Relaxed structures: GeSb2SeTe3

Biaxial strain was applied to GeSb2SeTe3 in the (0001) plane. Positive strain is tensile. Indices refer to the conventional cell of the ordered crystal (R3m). The atoms and the rest of the lattice relaxed, so that the only stress is the imposed one.

GeSb2SeTe3 (R3m), relaxed in rVV10:
{"group": "R3m", "cell": {"a": 4.289, "c": 41.248}, "sites": [["Ge", "3a", 0, 0, 0.5664], ["Sb", "3a", 0, 0, 0.432], ["Sb", "3a", 0, 0, 0.9986], ["Se", "3a", 0, 0, 0.1343], ["Te", "3a", 0, 0, 0.2889], ["Te", "3a", 0, 0, 0.7149], ["Te", "3a", 0, 0, 0.8648]]}

GeSb2SeTe3 (R3m), -0.5% biaxial strain in the (0001) plane, relaxed in rVV10:
{"group": "R3m", "cell": {"a": 4.268, "c": 41.489}, "sites": [["Ge", "3a", 0, 0, 0.5665], ["Sb", "3a", 0, 0, 0.4318], ["Sb", "3a", 0, 0, 0.9986], ["Se", "3a", 0, 0, 0.1342], ["Te", "3a", 0, 0, 0.2889], ["Te", "3a", 0, 0, 0.7149], ["Te", "3a", 0, 0, 0.865]]}

GeSb2SeTe3 (R3m), -1% biaxial strain in the (0001) plane, relaxed in rVV10:
{"group": "R3m", "cell": {"a": 4.246, "c": 41.721}, "sites": [["Ge", "3a", 0, 0, 0.4334], ["Sb", "3a", 0, 0, 0.0013], ["Sb", "3a", 0, 0, 0.5683], ["Se", "3a", 0, 0, 0.8658], ["Te", "3a", 0, 0, 0.135], ["Te", "3a", 0, 0, 0.2851], ["Te", "3a", 0, 0, 0.7111]]}

GeSb2SeTe3 (R3m), -1.5% biaxial strain in the (0001) plane, relaxed in rVV10:
{"group": "R3m", "cell": {"a": 4.225, "c": 41.96}, "sites": [["Ge", "3a", 0, 0, 0.5667], ["Sb", "3a", 0, 0, 0.4316], ["Sb", "3a", 0, 0, 0.9987], ["Se", "3a", 0, 0, 0.134], ["Te", "3a", 0, 0, 0.289], ["Te", "3a", 0, 0, 0.7148], ["Te", "3a", 0, 0, 0.8652]]}

GeSb2SeTe3 (R3m), -1.5% biaxial strain in the (0001) plane, other dimensions held, relaxed in rVV10:
{"group": "R3m", "cell": {"a": 4.225, "c": 41.245}, "sites": [["Ge", "3a", 0, 0, 0.5666], ["Sb", "3a", 0, 0, 0.4321], ["Sb", "3a", 0, 0, 0.9984], ["Se", "3a", 0, 0, 0.1351], ["Te", "3a", 0, 0, 0.2881], ["Te", "3a", 0, 0, 0.715], ["Te", "3a", 0, 0, 0.8647]]}
